Relaxed structures from a DFT study of interstitial Au in Al2O3 (R-3c)

They can include metastable forms and reference structures, such as a clean host or a free molecule. Learned potentials proposed many of the starting structures, and made any amorphous part.

A periodic cell (Al32AuO48, charge -3), relaxed in r2SCAN:
81
Lattice="-4.7595 -8.2436 0 -9.5189 0 0 -4.7595 -2.7479 -8.6638" pbc="T T T"
Al -11.909 -4.172 -8.657
Al -14.267 -8.249 -8.504
Al -7.109 -4.095 -8.55
Al -9.535 -8.208 -8.447
O -10.859 -2.604 -8.196
O -11.058 -5.64 -7.803
O -13.659 -4.317 -7.792
O -8.644 -9.573 -7.716
O -6.249 -5.51 -7.653
O -8.715 -4.243 -7.715
O -13.311 -9.591 -7.615
O -15.939 -8.356 -7.574
O -11.147 -8.375 -7.592
O -13.565 -6.789 -7.611
O -8.797 -6.742 -7.635
O -6.378 -2.635 -7.61
Al -9.485 -2.75 -6.959
Al -4.647 -2.76 -6.865
Al -11.905 -6.894 -6.778
Al -7.187 -6.832 -6.787
Au -11.706 -3.534 -6.359
Al -11.853 -9.652 -6.286
Al -14.291 -5.507 -6.331
Al -9.6 -5.28 -6.092
Al -16.708 -9.521 -5.94
O -15.225 -6.871 -5.46
O -10.486 -6.859 -5.467
O -7.813 -5.534 -5.469
O -5.414 -3.989 -5.467
O -8.039 -2.78 -5.45
O -14.936 -9.684 -5.413
O -10.186 -9.7 -5.432
O -12.623 -8.195 -5.447
O -7.946 -7.995 -5.43
O -12.72 -5.754 -5.412
Al -14.275 -8.232 -4.613
Al -7.048 -4.09 -4.58
Al -9.582 -8.157 -4.525
O -10.002 -4.565 -4.489
O -2.965 -2.132 -4.415
Al -11.841 -4.175 -4.226
Al -11.991 -6.891 -4.134
Al -7.152 -6.809 -4.135
Al -9.45 -2.808 -4.098
Al -4.695 -2.634 -4.092
O -11.071 -8.183 -3.296
O -6.274 -8.246 -3.309
O -13.627 -7.009 -3.289
O -8.802 -6.855 -3.323
O -6.353 -5.382 -3.298
O -6.337 -2.818 -3.333
O -8.799 -1.264 -3.297
O -3.876 -4.097 -3.218
O -8.371 -4.028 -3.144
O -4.252 -1.035 -3.097
O -11.444 -5.528 -3.044
O -10.96 -2.986 -2.992
Al -9.599 -5.362 -2.685
Al -2.49 -1.458 -2.687
Al -7.135 -1.372 -2.523
Al -4.755 -5.508 -2.422
Al -14.333 -8.268 -1.979
Al -7.103 -4.133 -1.9
Al -9.568 -8.171 -1.814
Al -11.903 -4.132 -1.776
O -12.667 -8.348 -1.182
O -10.227 -6.621 -1.199
O -7.901 -2.629 -1.186
O -3.146 -2.616 -1.158
O -5.718 -1.474 -1.215
O -7.888 -8.294 -1.076
O -5.511 -6.764 -1.147
O -12.866 -5.477 -1.058
O -7.992 -5.467 -1.055
O -10.235 -4.252 -1.068
O -5.467 -4.253 -1.131
O -10.469 -1.356 -1.132
Al -11.912 -6.84 -0.251
Al -7.124 -6.85 -0.266
Al -9.545 -2.76 -0.33
Al -4.763 -2.753 -0.23

A periodic cell (Al32AuO48, charge +4, atomic moments summing to 0.9 μB), relaxed in r2SCAN:
81
Lattice="-4.7595 -8.2436 0 -9.5189 0 0 -4.7595 -2.7479 -8.6638" pbc="T T T"
Al -11.9 -9.604 -8.525
Al -14.278 -8.215 -8.426
Al -11.883 -4.1 -8.422
Al -7.096 -4.112 -8.417
Al -9.493 -8.194 -8.32
O -15.929 -8.342 -7.655
O -8.599 -9.608 -7.638
O -13.502 -6.747 -7.628
O -8.773 -6.692 -7.64
O -10.949 -5.477 -7.611
O -6.166 -5.473 -7.636
O -13.534 -4.21 -7.598
O -8.764 -4.168 -7.629
O -11.145 -2.607 -7.611
O -13.37 -9.551 -7.512
O -11.116 -8.329 -7.507
O -6.418 -2.653 -7.492
Al -7.111 -6.834 -6.946
Al -11.882 -6.821 -6.746
Al -9.516 -2.724 -6.746
Al -4.72 -2.74 -6.745
Al -16.64 -9.607 -6.303
Al -14.237 -5.462 -6.286
Al -9.507 -5.452 -6.293
Al -11.875 -9.593 -6.088
O -7.895 -8.113 -5.536
O -15.153 -6.88 -5.51
O -7.828 -5.549 -5.53
O -12.799 -2.703 -5.463
O -15.013 -9.69 -5.422
O -10.218 -9.719 -5.395
O -12.581 -8.086 -5.403
O -10.384 -6.826 -5.412
O -12.605 -5.582 -5.422
O -10.212 -3.978 -5.444
O -5.455 -4.019 -5.381
O -8.063 -2.711 -5.389
Al -14.233 -8.237 -4.657
Al -9.501 -8.234 -4.611
Al -11.858 -4.07 -4.65
Al -7.135 -4.077 -4.634
Al -7.134 -6.868 -4.508
Al -11.827 -6.827 -4.14
Al -9.489 -2.723 -4.114
Al -4.741 -2.68 -4.128
O -10.925 -8.201 -3.271
O -13.487 -7.064 -3.286
O -8.652 -6.898 -3.263
O -6.518 -5.512 -3.306
O -11.178 -5.342 -3.268
O -8.565 -4.115 -3.255
O -3.669 -3.881 -3.295
O -6.387 -2.878 -3.253
O -11.09 -2.813 -3.266
O -8.787 -1.22 -3.27
O -4.005 -1.184 -3.261
O -6.312 -8.127 -3.249
Al -9.574 -5.439 -2.455
Al -2.373 -1.419 -2.453
Au -4.698 -5.453 -2.422
Al -7.109 -1.34 -2.436
Al -7.156 -6.879 -2.175
Al -11.806 -4.031 -1.958
Al -14.204 -8.326 -1.907
Al -9.577 -8.257 -1.928
Al -7.192 -3.992 -1.932
O -12.589 -8.322 -1.109
O -7.862 -8.199 -1.109
O -10.198 -6.721 -1.127
O -7.914 -5.557 -1.12
O -10.174 -4.22 -1.11
O -5.528 -4.196 -1.066
O -7.873 -2.571 -1.101
O -3.083 -2.569 -1.104
O -10.454 -1.353 -1.108
O -5.679 -1.363 -1.107
O -5.652 -6.915 -1.037
O -12.742 -5.412 -1.046
Al -11.845 -6.887 -0.255
Al -9.492 -2.716 -0.248
Al -4.723 -2.666 -0.246

A periodic cell (Al32AuO48, atomic moments summing to 0.8 μB), relaxed in r2SCAN:
81
Lattice="-4.7595 -8.2436 0 -9.5189 0 0 -4.7595 -2.7479 -8.6638" pbc="T T T"
Al -11.946 -4.137 -8.452
Al -14.295 -8.24 -8.413
Al -9.526 -8.219 -8.394
O -9.074 -3.894 -8.192
O -6.309 -2.574 -7.677
O -13.345 -9.582 -7.56
O -8.618 -9.583 -7.567
O -15.939 -8.372 -7.567
O -11.177 -8.33 -7.559
O -13.549 -6.768 -7.58
O -8.805 -6.713 -7.556
O -6.18 -5.576 -7.617
O -10.99 -5.49 -7.559
O -13.57 -4.242 -7.57
O -11.304 -2.627 -7.597
Al -9.68 -2.674 -6.914
Al -11.935 -6.863 -6.732
Al -7.154 -6.916 -6.696
Al -4.741 -2.738 -6.736
Au -7.807 -4.057 -6.485
Al -16.696 -9.63 -6.247
Al -11.897 -9.55 -6.203
Al -14.277 -5.513 -6.248
Al -9.617 -5.608 -6.145
O -15.007 -9.757 -5.456
O -10.229 -9.747 -5.411
O -7.878 -8.224 -5.379
O -12.666 -8.088 -5.414
O -15.21 -6.881 -5.408
O -10.497 -6.939 -5.383
O -12.627 -5.608 -5.409
O -10.282 -4.022 -5.404
O -12.818 -2.763 -5.405
O -5.42 -4.038 -5.339
O -7.978 -5.892 -5.231
O -7.891 -2.438 -4.988
Al -14.291 -8.255 -4.58
Al -11.909 -4.134 -4.564
Al -9.53 -8.276 -4.537
Al -7.033 -4.105 -4.308
Al -11.924 -6.884 -4.075
Al -4.729 -2.761 -4.077
Al -9.498 -2.743 -4.096
Al -7.152 -6.927 -4.021
O -11.007 -8.266 -3.262
O -6.201 -8.268 -3.28
O -11.157 -2.877 -3.27
O -13.56 -6.97 -3.24
O -8.825 -7.033 -3.195
O -11.165 -5.408 -3.239
O -6.407 -5.426 -3.176
O -8.585 -4.136 -3.204
O -3.819 -4.138 -3.229
O -4.041 -1.285 -3.242
O -8.847 -1.23 -3.189
O -6.322 -2.91 -3.12
Al -2.371 -1.389 -2.509
Al -9.52 -5.526 -2.391
Al -4.743 -5.504 -2.375
Al -7.174 -1.383 -2.438
Al -9.533 -8.277 -1.886
Al -14.283 -8.234 -1.923
Al -11.887 -4.139 -1.931
Al -7.145 -4.131 -1.811
O -7.766 -8.297 -1.22
O -5.811 -1.407 -1.182
O -12.67 -8.347 -1.073
O -5.476 -6.74 -1.085
O -12.819 -5.481 -1.065
O -8.072 -5.507 -1.054
O -10.25 -4.263 -1.085
O -7.908 -2.657 -1.058
O -3.108 -2.648 -1.137
O -10.423 -1.412 -1.128
O -10.259 -6.79 -1.045
O -5.488 -4.246 -1.034
Al -4.8 -2.722 -0.281
Al -11.94 -6.869 -0.24
Al -7.118 -6.853 -0.236
Al -9.532 -2.777 -0.228
Al -2.349 -1.347 -0.017

A periodic cell (Al32AuO48, charge -2, atomic moments summing to 0.6 μB), relaxed in r2SCAN:
81
Lattice="-4.7595 -8.2436 0 -9.5189 0 0 -4.7595 -2.7479 -8.6638" pbc="T T T"
Al -7.177 -4.116 -8.505
O -15.43 -10.912 -8.449
Al -14.294 -8.224 -8.445
Al -9.555 -8.25 -8.447
O -13.743 -4.333 -7.787
O -8.661 -9.59 -7.696
O -13.34 -9.555 -7.586
O -11.175 -8.368 -7.581
O -13.565 -6.785 -7.569
O -8.811 -6.777 -7.599
O -11.001 -5.596 -7.645
O -6.292 -5.525 -7.637
O -8.802 -4.286 -7.6
O -6.447 -2.633 -7.599
O -15.947 -8.402 -7.533
Al -9.565 -2.705 -6.958
Al -4.78 -2.748 -6.864
Al -7.167 -6.85 -6.764
Al -11.919 -6.901 -6.73
Au -11.948 -3.387 -6.49
Al -11.89 -9.628 -6.255
Al -14.295 -5.491 -6.315
Al -9.52 -5.489 -6.225
Al -16.629 -9.446 -5.935
O -7.827 -5.569 -5.466
O -5.472 -4.004 -5.458
O -8.059 -2.757 -5.459
O -14.915 -9.66 -5.365
O -10.223 -9.696 -5.396
O -12.618 -8.15 -5.412
O -7.943 -7.996 -5.405
O -15.211 -6.866 -5.44
O -10.47 -6.878 -5.419
O -12.672 -5.668 -5.391
O -10.121 -4.251 -5.068
Al -14.256 -8.203 -4.57
Al -7.109 -4.102 -4.624
O -2.995 -2.157 -4.472
Al -9.569 -8.167 -4.44
Al -11.85 -4.125 -4.311
Al -11.939 -6.857 -4.098
Al -7.16 -6.812 -4.111
Al -9.473 -2.778 -4.127
Al -4.732 -2.649 -4.081
O -6.273 -8.238 -3.284
O -13.595 -6.984 -3.261
O -8.788 -6.853 -3.327
O -6.381 -5.376 -3.28
O -6.416 -2.867 -3.336
O -8.811 -1.263 -3.272
O -11.079 -8.186 -3.224
O -11.256 -5.43 -3.165
O -8.52 -4.111 -3.231
O -3.863 -4.11 -3.214
O -10.968 -2.983 -3.031
O -4.256 -1.064 -3.038
Al -2.489 -1.454 -2.653
Al -9.509 -5.464 -2.464
Al -7.168 -1.398 -2.525
Al -4.768 -5.506 -2.412
Al -7.135 -4.14 -1.967
Al -14.352 -8.275 -1.948
Al -11.89 -4.141 -1.823
Al -9.682 -8.266 -1.615
O -10.249 -6.561 -1.217
O -7.946 -2.689 -1.172
O -5.764 -1.655 -1.25
O -12.69 -8.386 -1.148
O -5.536 -6.775 -1.126
O -12.845 -5.503 -1.081
O -8.038 -5.47 -1.087
O -5.504 -4.286 -1.102
O -3.162 -2.646 -1.123
O -10.534 -1.359 -1.133
O -7.955 -8.318 -1.005
O -10.264 -4.24 -1.023
Al -7.166 -6.854 -0.251
Al -9.598 -2.747 -0.328
Al -11.91 -6.881 -0.248
Al -4.775 -2.814 -0.244
Al -7.143 -1.476 -0.004
